Relaxed structures: Nb2AsP

In Nb2AsP, one Nb atom in 16 (site 5 of 5) was replaced by Mo, Hf or Ta. All runs used one cell of 32 atoms, in which the atoms and the lattice relaxed.

Nb2AsP (C2), relaxed in PBEsol:
{"group": "C2", "cell": {"a": 10.682, "b": 11.45, "c": 4.78, "beta": 116.53}, "sites": [["As", "2a", 0, 0.8328, 0], ["As", "2b", 0, 0.3341, 0.5], ["As", "4c", 0.1231, 0.0821, 0.8746], ["Nb", "2a", 0, 0.2533, 0], ["Nb", "2b", 0, 0.7478, 0.5], ["Nb", "4c", 0.1238, 0.5021, 0.8803], ["Nb", "4c", 0.1318, 0.9985, 0.3862], ["Nb", "4c", 0.2488, 0.75, 0.2557], ["P", "4c", 0.1245, 0.5825, 0.3775], ["P", "4c", 0.2499, 0.8313, 0.7551]]}

Mo substituting for Nb (site 5 of 5) in Nb2AsP (C2), 1 in 16, relaxed in r2SCAN:
32
Lattice="3.2206 -5.7825 4.3014 3.2206 5.7825 4.3014 -4.2842 0 8.5954" pbc="T T T"
Nb 0.596 -0.015 1.654
P 1.063 -1.943 3.244
Nb 1.109 2.892 3.196
As -0.551 0.956 3.755
Nb 1.642 0.028 4.813
P 3.753 0.951 5.929
Nb -1.559 -0.03 5.953
As 2.15 -1.914 6.45
Nb 2.15 2.852 6.45
P 0.546 0.951 6.971
P -1.11 -1.957 7.529
Nb -1.044 2.889 7.491
Nb 2.657 0.028 8.087
As -2.69 0.954 8.052
Nb 1.068 -2.853 8.595
As 1.065 3.838 8.616
Nb -0.509 0.028 9.12
As 4.85 0.956 9.146
P 3.236 -1.943 9.656
Nb 3.19 2.892 9.704
P 1.584 0.968 10.227
As 0.007 -1.916 10.748
Mo 0.007 2.852 10.748
Nb 3.703 -0.015 11.246
P -1.569 0.968 11.269
Nb 0.524 0.028 12.376
Nb -1.053 -2.853 12.901
As -1.05 3.838 12.88
As 2.705 0.954 13.444
P 1.125 -1.957 13.967
Nb 1.059 2.889 14.005
Nb 1.574 -0.03 15.543

Mo substituting for Nb (site 5 of 5) in Nb2AsP (C2), 1 in 16, relaxed in PBEsol:
32
Lattice="3.2006 -5.7076 4.2751 3.2006 5.7076 4.2751 -4.2579 0 8.5429" pbc="T T T"
Nb 0.593 -0.012 1.644
P 1.055 -1.922 3.228
Nb 1.101 2.857 3.175
As -0.55 0.939 3.731
Nb 1.632 0.031 4.781
Nb -1.551 -0.026 5.918
P 3.727 0.935 5.895
As 2.136 -1.89 6.411
Nb 2.136 2.821 6.411
P 0.545 0.935 6.926
Nb -1.038 2.853 7.443
P -1.103 -1.936 7.488
Nb 2.64 0.031 8.04
As -2.677 0.939 8.001
Nb 1.062 -2.812 8.542
As 1.058 3.786 8.562
Nb -0.507 0.032 9.059
As 4.822 0.939 9.09
P 3.217 -1.922 9.594
Nb 3.172 2.857 9.646
P 1.574 0.952 10.165
As 0.007 -1.891 10.682
Mo 0.007 2.819 10.682
Nb 3.68 -0.012 11.177
P -1.559 0.952 11.199
Nb 0.521 0.032 12.305
Nb -1.048 -2.812 12.822
As -1.043 3.786 12.803
As 2.691 0.939 13.363
P 1.118 -1.936 13.877
Nb 1.052 2.853 13.921
Nb 1.565 -0.026 15.447

Hf substituting for Nb (site 5 of 5) in Nb2AsP (C2), 1 in 16, relaxed in r2SCAN:
32
Lattice="3.2266 -5.8348 4.2997 3.2266 5.8348 4.2997 -4.3208 0 8.6133" pbc="T T T"
Nb 0.576 -0.021 1.665
P 1.06 -1.965 3.243
Nb 1.087 2.91 3.209
As -0.558 0.962 3.77
Nb 3.214 -2.885 4.293
As 3.208 3.902 4.324
Nb 1.63 0.013 4.82
P 3.752 0.97 5.917
Nb -1.567 -0.013 5.973
As 2.146 -1.935 6.453
Nb 2.146 2.889 6.453
P 0.541 0.97 6.989
Nb -1.058 2.91 7.518
P -1.061 -1.953 7.569
Nb 2.662 0.013 8.086
As -2.72 0.963 8.075
Nb 1.079 -2.885 8.613
As 1.085 3.902 8.582
Nb -0.522 0.011 9.115
As 4.851 0.962 9.136
P 3.233 -1.965 9.663
Nb 3.205 2.91 9.697
P 1.622 0.955 10.215
As -0.014 -1.935 10.76
Hf -0.014 2.888 10.76
Nb 3.717 -0.021 11.241
P -1.65 0.955 11.304
Nb 0.494 0.011 12.405
As 2.692 0.963 13.445
P 1.033 -1.953 13.95
Nb 1.03 2.91 14.001
Nb 1.539 -0.013 15.547

Hf substituting for Nb (site 5 of 5) in Nb2AsP (C2), 1 in 16, relaxed in PBEsol:
32
Lattice="3.2099 -5.7441 4.2672 3.2099 5.7441 4.2672 -4.3125 0 8.559" pbc="T T T"
Nb 0.572 -0.015 1.655
P 1.05 -1.94 3.224
Nb 1.081 2.866 3.183
As -0.562 0.944 3.745
Nb 3.198 -2.84 4.26
As 3.19 3.838 4.29
Nb 1.618 0.02 4.784
Nb -1.564 -0.006 5.933
P 3.729 0.953 5.872
As 2.132 -1.908 6.407
Nb 2.132 2.845 6.407
P 0.534 0.953 6.942
P -1.067 -1.928 7.52
Nb -1.061 2.87 7.465
Nb 2.645 0.02 8.029
As -2.718 0.944 8.023
As 1.073 3.838 8.524
Nb 1.066 -2.84 8.554
Nb -0.529 0.016 9.054
As 4.825 0.944 9.069
P 3.214 -1.94 9.59
Nb 3.183 2.866 9.631
P 1.601 0.935 10.147
As -0.025 -1.911 10.686
Hf -0.025 2.847 10.686
Nb 3.692 -0.015 11.159
P -1.65 0.935 11.226
Nb 0.48 0.016 12.319
As 2.669 0.944 13.35
P 1.018 -1.928 13.853
Nb 1.012 2.87 13.908
Nb 1.515 -0.006 15.44

Ta substituting for Nb (site 5 of 5) in Nb2AsP (C2), 1 in 16, relaxed in r2SCAN:
32
Lattice="3.2229 -5.8021 4.3008 3.2229 5.8021 4.3008 -4.2973 0 8.6016" pbc="T T T"
Nb 0.586 -0.02 1.66
P 1.065 -1.953 3.243
Nb 1.098 2.898 3.204
As -0.555 0.956 3.762
Nb 3.223 -2.865 4.301
As 3.222 3.864 4.3
Nb 1.638 0.021 4.817
P 3.751 0.959 5.925
Nb -1.567 -0.021 5.962
As 2.149 -1.923 6.451
Nb 2.149 2.872 6.451
P 0.547 0.959 6.977
P -1.089 -1.955 7.543
Nb -1.048 2.895 7.507
Nb 2.659 0.021 8.085
As -2.704 0.958 8.063
Nb 1.074 -2.865 8.601
As 1.075 3.864 8.602
Nb -0.513 0.02 9.116
As 4.852 0.956 9.14
P 3.232 -1.953 9.659
Nb 3.2 2.898 9.698
P 1.599 0.966 10.225
As 0 -1.923 10.752
Ta 0 2.871 10.752
Nb 3.711 -0.02 11.243
P -1.599 0.966 11.279
Nb 0.513 0.02 12.388
As 2.704 0.958 13.441
P 1.089 -1.955 13.962
Nb 1.048 2.895 13.997
Nb 1.567 -0.021 15.542

Ta substituting for Nb (site 5 of 5) in Nb2AsP (C2), 1 in 16, relaxed in PBEsol:
32
Lattice="3.2039 -5.7251 4.2745 3.2039 5.7251 4.2745 -4.2734 0 8.5501" pbc="T T T"
Nb 0.582 -0.017 1.651
P 1.057 -1.931 3.227
Nb 1.091 2.862 3.183
As -0.554 0.94 3.74
Nb 3.204 -2.824 4.274
As 3.202 3.811 4.275
Nb 1.627 0.024 4.786
Nb -1.557 -0.017 5.927
P 3.726 0.943 5.89
As 2.136 -1.899 6.412
Nb 2.136 2.838 6.412
P 0.545 0.943 6.934
P -1.082 -1.932 7.501
Nb -1.043 2.86 7.46
Nb 2.644 0.024 8.038
As -2.691 0.941 8.015
Nb 1.068 -2.824 8.55
As 1.069 3.811 8.548
Nb -0.512 0.024 9.059
As 4.825 0.94 9.084
P 3.214 -1.931 9.597
Nb 3.181 2.862 9.641
P 1.588 0.948 10.164
As -0.001 -1.9 10.687
Ta -0.001 2.837 10.687
Nb 3.689 -0.017 11.173
P -1.591 0.948 11.21
Nb 0.509 0.024 12.315
As 2.689 0.941 13.359
P 1.08 -1.932 13.873
Nb 1.041 2.86 13.914
Nb 1.555 -0.017 15.447
